Relaxed structures: In2AlP3

Films of In2AlP3 were cut with (010) or (110) faces. Each has the bulk's composition, and bare surfaces. Indices refer to the conventional cell of the ordered crystal (Cmc21). On the hexagonal axes of the simpler crystal in which Al and In aren't told apart, (010) is of the type {10-10} and (110) is of the type {21-30}. The in-plane lattice was held at the bulk's, and all atoms relaxed.

The (010) surface of In2AlP3 (Cmc21), 10.5 Å film, relaxed in HSE06:
12
Lattice="6.6517 0 0 0 4.0612 0 0 0 21.1885" pbc="T T F"
P 5.941 0 6.194
In 3.659 0 7.046
In 6.512 2.031 7.611
P 2.445 2.031 7.863
Al 3.222 2.031 10.123
P 5.66 2.031 10.089
P 2.334 0 11.1
Al 6.548 0 11.066
P 5.771 0 13.325
In 3.186 0 13.578
In 0.333 2.031 14.142
P 2.615 2.031 14.994

The (010) surface of In2AlP3 (Cmc21), 10.5 Å film, relaxed in PBEsol:
12
Lattice="6.634 0 0 0 4.0502 0 0 0 21.1885" pbc="T T F"
P 5.936 0 6.199
In 3.662 0 7.076
In 6.485 2.025 7.629
P 2.428 2.025 7.871
Al 3.212 2.025 10.123
P 5.642 2.025 10.093
P 2.325 0 11.096
Al 6.529 0 11.065
P 5.745 0 13.318
In 3.168 0 13.56
In 0.345 2.025 14.113
P 2.619 2.025 14.99

The (010) surface of In2AlP3 (Cmc21), 10.5 Å film, relaxed in r2SCAN:
12
Lattice="6.6605 0 0 0 4.0619 0 0 0 21.1885" pbc="T T F"
P 5.953 0 6.191
In 3.665 0 7.037
In 6.521 2.031 7.614
P 2.448 2.031 7.859
Al 3.225 2.031 10.119
P 5.663 2.031 10.096
P 2.333 0 11.093
Al 6.555 0 11.069
P 5.778 0 13.329
In 3.191 0 13.575
In 0.335 2.031 14.151
P 2.623 2.031 14.997
